Crystal record: Ta2V3Cu (R-3m)

Ta2V3Cu was derived from Ta2V3Co (R-3m) by replacing Co by Cu.

Our DFT code relaxed the cell in r2SCAN, with our DFT code's soft PAW datasets, plane waves to 500 eV, Gaussian smearing of 0.1 eV. A copy was also relaxed with the hybrid HSE06 (our DFT code), PBEsol (our DFT code) and the machine-learned potential PET-OMat-S.

Computing times, on virtual CPUs of a shared AMD EPYC server
Method | k-points | One run
r2SCAN (our DFT code) | 9×9×9 | 42 s on 1 CPU
r2SCAN (GPAW) | 9×9×9 | not given
PBEsol (our DFT code) | 9×9×9 | 31 s on 1 CPU
r2SCAN+rVV10 (our DFT code) | 9×9×9 | 1.7 min on 1 CPU
HSE06 (our DFT code) | 7×7×7 | 36 s on 4 CPUs
PET-OMat-S | n/a | under 1 s on 1 CPU
One run is the wall time to compute the 6-atom cell from scratch, at fixed geometry with those k-points, plus any analysis of its bands, orbitals and charges, which differs between methods.

HSE06 tends to make a metal's bands too wide and its moments too large, so a GGA is often nearer to measurement. The density of states is a broadened average over interpolated bands, and can be 20% or more from the value at the Fermi level itself.

Property | r2SCAN | HSE06 | PBEsol | PET-OMat-S
Formation energy (eV/atom) | −0.018 | 0.005 | −0.017 | 0.004
Volume per atom (Å³) | 14.55 | 14.52 | 14.27 | 14.79
Bulk modulus (GPa) | n/a | 208 | 208 | 172
Density of states at E_F (states/eV per atom) | 1.12 | 0.67 | 1.19 | n/a
Shear modulus (GPa) | n/a | 84 | 82 | 58
Debye temperature from elasticity (K) | n/a | 378 | 372 | 315
Highest phonon at Γ (cm⁻¹) | 353 | 346 | 357 | 334

It has no band gap in r2SCAN, and the states at the Fermi level are mainly V d and Ta d. It has none in HSE06 either.

At 0 K, r2SCAN finds no imaginary vibration at the zone centre.

{"space_group": "R-3m (No. 166, hexagonal axes)", "abc_angstrom": [4.903, 4.903, 12.581], "angles": [90, 90, 120], "sites": [["V", "9d", 0, 0.5, 0.5], ["Cu", "3a", 0, 0, 0], ["Ta", "6c", 0, 0, 0.3715]]}